Relaxed structures: Ag8S

The crystal structure of Ag8S was changed from Immm to F-43m or Imm2. The composition was held, and the atoms and the lattice relaxed within each structure's symmetry.

Ag8S (Immm), started as Immm, unstable to distortion according to a learned potential, relaxed in r2SCAN (VASP):
{"group": "Immm", "cell": {"a": 6.007, "b": 7.36, "c": 7.882}, "sites": [["Ag", "4g", 0, 0.2016, 0], ["Ag", "4h", 0, 0.3239, 0.5], ["Ag", "8m", 0.2303, 0.5, 0.2376], ["S", "2c", 0, 0, 0.5]]}

Ag8S (Immm), started as Immm, unstable to distortion according to a learned potential, relaxed in LDA (SIESTA):
{"group": "Immm", "cell": {"a": 5.854, "b": 7.171, "c": 7.631}, "sites": [["Ag", "4g", 0, 0.2147, 0], ["Ag", "4h", 0, 0.3217, 0.5], ["Ag", "8m", 0.2347, 0.5, 0.2393], ["S", "2c", 0, 0, 0.5]]}

Ag8S (F-43m), unstable to distortion according to a learned potential, relaxed in r2SCAN (VASP):
{"group": "F-43m", "cell": {"a": 9.008}, "sites": [["Ag", "16e", 0.1274, 0.1274, 0.8726], ["Ag", "16e", 0.1461, 0.1461, 0.3539], ["S", "4b", 0, 0, 0.5]]}

Ag8S (F-43m), unstable to distortion according to a learned potential, relaxed in PBEsol (GPAW):
{"group": "F-43m", "cell": {"a": 8.867}, "sites": [["Ag", "16e", 0.1263, 0.1263, 0.8737], ["Ag", "16e", 0.1457, 0.1457, 0.3543], ["S", "4b", 0, 0, 0.5]]}

Ag8S (F-43m), unstable to distortion according to a learned potential, relaxed in LDA (SIESTA):
{"group": "F-43m", "cell": {"a": 8.764}, "sites": [["Ag", "16e", 0.1257, 0.1257, 0.8743], ["Ag", "16e", 0.1456, 0.1456, 0.3544], ["S", "4b", 0, 0, 0.5]]}
